Cs2TiI3Cl3 (Fmm2)

This crystal was modelled from Cs2ZrI6 (Fm-3m) by replacing 50% of the I by Cl in an ordered pattern, then replacing Zr by Ti.

HSE06: hybrid DFT (VASP), gave the structure
G0W0@HSE06: many-body GW (VASP), at the HSE06 geometry
r2SCAN: meta-GGA DFT (VASP), relaxed for itself

Computing times, on virtual CPUs of a shared AMD EPYC server
Method | k-points | One run
HSE06 (VASP) | 3×3×3 | not given
r2SCAN (VASP) | 4×4×4 | not given
r2SCAN+rVV10 (VASP) | 4×4×4 | not given
TASK (GPAW) | 4×4×4 | 9.5 min on 8 CPUs
DSH (VASP) | 2×2×2 | not given
G0W0@HSE06 (VASP) | 2×2×2 | not given
evGW0@r2SCAN (VASP) | 2×2×2 | not given
G0W0+BSE (VASP) | 4×4×4 | not given
One run is the wall time to compute the 9-atom cell from scratch, at fixed geometry with those k-points, plus any analysis of its bands, orbitals and charges, which differs between methods. One run of DSH (VASP) leaves out the run for its permittivity. Semilocal runs correct the energies, forces and stresses of HSE06 (VASP) for a coarse k-mesh, and a single run's time leaves them out. The time of a method with +BSE in its name includes its semilocal bands and screening, but not the run whose gap it borrows.

The G0W0@HSE06 gap is rough, as its basis and k-mesh aren't fully converged. Spin-orbit coupling is left out of the properties listed below, though the crystal holds I. The formation energy's elemental references include the I2 molecule.

The crystal is orthorhombic (Fmm2). Its primitive cell in fractional coordinates:
a, b, c = 7.991, 8.042, 7.905 Å; α, β, γ = 60.14°, 60.79°, 59.08°
Ti 0.0107 0.0107 0.9893
I 0.754 0.2479 0.246
I 0.2479 0.754 0.7521
I 0.7661 0.7661 0.2339
Cl 0.2127 0.7974 0.2026
Cl 0.7974 0.2127 0.7873
Cl 0.2115 0.2115 0.7885
Cs 0.2499 0.2499 0.2501
Cs 0.7499 0.7499 0.7501

Ti has 3 Cl at 2.31 and 3 I at 2.78 to 2.81 Å.

Method | Band gap (eV) | Formation energy (eV/atom) | Volume per atom (Å³) | Harmonic-mean hole mass (m_e)
HSE06 | 1.91 | −1.658 | 39.89 | n/a
G0W0@HSE06 | 3.23 | n/a | n/a | n/a
r2SCAN | 1.01 | −1.801 | 38.38 | 0.72

In HSE06 the gap is indirect; the valence edge is mainly I p. The self-consistent evGW0@r2SCAN in the program VASP gives a band gap of 3.70 eV. Excitons were added by the Bethe-Salpeter equation (G0W0+BSE, in VASP), on r2SCAN bands moved rigidly to the gap of G0W0@HSE06. In tests, such excitons' binding energies lay 10 to 90% above those of published calculations. The ions are held still. In a polar crystal their screening weakens the real binding, at times severalfold if it is well under 1 eV. Too narrow a borrowed gap puts the excitons too low by as much, and an index too high. In G0W0+BSE, the lowest direct exciton's binding energy is 1.18 eV and the lowest bright exciton's energy is 2.10 eV. The binding energy counts from the smallest direct gap, and that exciton is bright.

At 0 K, the machine-learned potential SevenNet-l3i5+D3(BJ) finds no imaginary vibration in a supercell of 72 atoms.